Relaxed structures: TlPF6

Biaxial strain was applied to TlPF6 in the (0001) plane. Positive strain is tensile. Indices refer to the conventional cell of the ordered crystal (R-3m). The atoms and the rest of the lattice relaxed, so that the only stress is the imposed one.

TlPF6 (R-3m), relaxed in LDA (Quantum ESPRESSO):
{"group": "R-3m", "cell": {"a": 7.184, "c": 7.145}, "sites": [["F", "18h", 0.1053, 0.2106, 0.6309], ["P", "3b", 0, 0, 0.5], ["Tl", "3a", 0, 0, 0]]}

TlPF6 (R-3m), relaxed in optB88-vdW (CP2K):
{"group": "R-3m", "cell": {"a": 7.431, "c": 7.461}, "sites": [["F", "18h", 0.1039, 0.2079, 0.6281], ["P", "3b", 0, 0, 0.5], ["Tl", "3a", 0, 0, 0]]}

TlPF6 (R-3m), -0.8% biaxial strain in the (0001) plane, relaxed in r2SCAN (our DFT code) (doubtful: two programs disagree under PBEsol):
{"group": "R-3m", "cell": {"a": 7.364, "c": 7.438}, "sites": [["F", "18h", 0.1033, 0.2066, 0.6263], ["P", "3b", 0, 0, 0.5], ["Tl", "3a", 0, 0, 0]]}

TlPF6 (R-3m), -0.8% biaxial strain in the (0001) plane, relaxed in PBEsol (our DFT code) (doubtful: two programs disagree under PBEsol):
{"group": "R-3m", "cell": {"a": 7.458, "c": 7.418}, "sites": [["F", "18h", 0.1025, 0.205, 0.6274], ["P", "3b", 0, 0, 0.5], ["Tl", "3a", 0, 0, 0]]}

TlPF6 (R-3m), -0.8% biaxial strain in the (0001) plane, relaxed in LDA (Quantum ESPRESSO):
{"group": "R-3m", "cell": {"a": 7.127, "c": 7.176}, "sites": [["F", "18h", 0.1061, 0.2121, 0.6304], ["P", "3b", 0, 0, 0.5], ["Tl", "3a", 0, 0, 0]]}

TlPF6 (R-3m), -0.8% biaxial strain in the (0001) plane, relaxed in optB88-vdW (CP2K):
{"group": "R-3m", "cell": {"a": 7.371, "c": 7.466}, "sites": [["F", "18h", 0.1047, 0.2093, 0.6281], ["P", "3b", 0, 0, 0.5], ["Tl", "3a", 0, 0, 0]]}

TlPF6 (R-3m), +0.8% biaxial strain in the (0001) plane, relaxed in r2SCAN (our DFT code) (doubtful: two programs disagree under PBEsol):
{"group": "R-3m", "cell": {"a": 7.482, "c": 7.377}, "sites": [["F", "18h", 0.1018, 0.2035, 0.6273], ["P", "3b", 0, 0, 0.5], ["Tl", "3a", 0, 0, 0]]}

TlPF6 (R-3m), +0.8% biaxial strain in the (0001) plane, relaxed in PBEsol (our DFT code) (doubtful: two programs disagree under PBEsol):
{"group": "R-3m", "cell": {"a": 7.578, "c": 7.351}, "sites": [["F", "18h", 0.1009, 0.2019, 0.6285], ["P", "3b", 0, 0, 0.5], ["Tl", "3a", 0, 0, 0]]}

TlPF6 (R-3m), +0.8% biaxial strain in the (0001) plane, relaxed in LDA (Quantum ESPRESSO):
{"group": "R-3m", "cell": {"a": 7.242, "c": 7.117}, "sites": [["F", "18h", 0.1046, 0.2091, 0.6314], ["P", "3b", 0, 0, 0.5], ["Tl", "3a", 0, 0, 0]]}

TlPF6 (R-3m), +0.8% biaxial strain in the (0001) plane, relaxed in optB88-vdW (CP2K):
{"group": "R-3m", "cell": {"a": 7.49, "c": 7.455}, "sites": [["F", "18h", 0.1033, 0.2066, 0.628], ["P", "3b", 0, 0, 0.5], ["Tl", "3a", 0, 0, 0]]}

TlPF6 (R-3m), +1.6% biaxial strain in the (0001) plane, relaxed in r2SCAN (our DFT code) (doubtful: two programs disagree under PBEsol):
{"group": "R-3m", "cell": {"a": 7.542, "c": 7.352}, "sites": [["F", "18h", 0.101, 0.202, 0.6278], ["P", "3b", 0, 0, 0.5], ["Tl", "3a", 0, 0, 0]]}

TlPF6 (R-3m), +1.6% biaxial strain in the (0001) plane, relaxed in PBEsol (our DFT code) (doubtful: two programs disagree under PBEsol):
{"group": "R-3m", "cell": {"a": 7.638, "c": 7.326}, "sites": [["F", "18h", 0.1002, 0.2004, 0.6289], ["P", "3b", 0, 0, 0.5], ["Tl", "3a", 0, 0, 0]]}

TlPF6 (R-3m), +1.6% biaxial strain in the (0001) plane, relaxed in LDA (Quantum ESPRESSO):
{"group": "R-3m", "cell": {"a": 7.299, "c": 7.092}, "sites": [["F", "18h", 0.1038, 0.2076, 0.6319], ["P", "3b", 0, 0, 0.5], ["Tl", "3a", 0, 0, 0]]}

TlPF6 (R-3m), +1.6% biaxial strain in the (0001) plane, relaxed in optB88-vdW (CP2K):
{"group": "R-3m", "cell": {"a": 7.55, "c": 7.443}, "sites": [["F", "18h", 0.1026, 0.2052, 0.628], ["P", "3b", 0, 0, 0.5], ["Tl", "3a", 0, 0, 0]]}

TlPF6 (R-3m), +1.6% biaxial strain in the (0001) plane, other dimensions held, relaxed in r2SCAN (our DFT code) (doubtful: two programs disagree under PBEsol):
{"group": "R-3m", "cell": {"a": 7.542, "c": 7.405}, "sites": [["F", "18h", 0.101, 0.202, 0.6269], ["P", "3b", 0, 0, 0.5], ["Tl", "3a", 0, 0, 0]]}

TlPF6 (R-3m), +1.6% biaxial strain in the (0001) plane, other dimensions held, relaxed in PBEsol (our DFT code) (doubtful: two programs disagree under PBEsol):
{"group": "R-3m", "cell": {"a": 7.638, "c": 7.381}, "sites": [["F", "18h", 0.1002, 0.2003, 0.628], ["P", "3b", 0, 0, 0.5], ["Tl", "3a", 0, 0, 0]]}

TlPF6 (R-3m), +1.6% biaxial strain in the (0001) plane, other dimensions held, relaxed in LDA (Quantum ESPRESSO):
{"group": "R-3m", "cell": {"a": 7.299, "c": 7.145}, "sites": [["F", "18h", 0.1038, 0.2076, 0.6309], ["P", "3b", 0, 0, 0.5], ["Tl", "3a", 0, 0, 0]]}

TlPF6 (R-3m), +1.6% biaxial strain in the (0001) plane, other dimensions held, relaxed in optB88-vdW (CP2K):
{"group": "R-3m", "cell": {"a": 7.55, "c": 7.461}, "sites": [["F", "18h", 0.1026, 0.2052, 0.6278], ["P", "3b", 0, 0, 0.5], ["Tl", "3a", 0, 0, 0]]}
